MgScAuPt (P4mm)

This crystal was derived from MgScIrPt (P4mm) by replacing Ir by Au.

We optimised the atoms and lattice with plane-wave r2SCAN in our DFT code, keeping the symmetry. For comparison we relaxed it with PBEsol (our DFT code).

Computing times, on virtual CPUs of a shared AMD EPYC server
Method | k-points | One run
r2SCAN (our DFT code) | 11×11×6 | 43 s on 1 CPU
PBEsol (our DFT code) | 11×11×6 | 25 s on 1 CPU
TM (VASP) | 11×11×6 | not given
rSCAN (GPAW) | 11×11×6 | not given
HSE06 (our DFT code) | 9×9×5 | 62 s on 2 CPUs
One run is the wall time to compute the 4-atom cell from scratch, at fixed geometry with those k-points, plus any analysis of its bands, orbitals and charges, which differs between methods.

The plasma energy is the unscreened one, from the bands' slopes on the Fermi surface, which was sampled on a fine grid of its own, and not on the k-mesh. It is not the plasmon's energy, which is shifted by transitions between bands. Among metals that have been measured, Drude fits to optical data mostly come within 10% of such values for simple and noble metals. They are up to about 40% lower for transition metals and their compounds, and lower still for strongly correlated ones. The mean over directions is a root mean square. Spin-orbit coupling can matter with Au and Pt: in tests on metals with 5d elements, it lowered the plasma energy by 5% typically and 17% at most. The resistivity is only the part that phonons cause in a perfect, ordered crystal, by the Boltzmann equation with harmonic phonons and no thermal expansion. In tests, half of 74 compounds measured 1.1 to 2 times r2SCAN's value, or 1.2 to 2.1 times PBEsol's, in part from their defects. A quarter measured more, carbides often several times as much, and a few about a third less than was computed. Spin-orbit coupling is left out, and can matter with Au or Pt: in tests with Ta, W, Re, Ir and Pt, leaving it out put the resistivity 4 to 36% low. The mean over directions is the inverse of the mean conductivity, and is near a polycrystal's value.

The crystal is tetragonal (P4mm). Its primitive cell in POSCAR format:
MgScAuPt
1.0
3.2947 0 0
0 3.2947 0
0 0 6.5055
Mg Sc Au Pt
1 1 1 1
Direct
0 0 0.5005
0 0 0.9791
0.5 0.5 0.2486
0.5 0.5 0.7476

Property | Method and value
Formation energy (eV/atom) | r2SCAN gives −0.950, PBEsol gives −0.885
Volume per atom (Å³) | r2SCAN gives 17.65, PBEsol gives 17.35
Resistivity from phonons at 300 K (mean over directions), in μΩ cm | r2SCAN gives 15.5, PBEsol gives 15.0
Drude plasma energy (mean over directions), in eV | r2SCAN gives 6.62, PBEsol gives 6.42

It has no band gap in r2SCAN. It has none in HSE06 either. Local-orbital optB88-vdW in the program CP2K has no result, as it failed a test of convergence.

At 0 K, r2SCAN finds no imaginary vibration in a supercell of 128 atoms.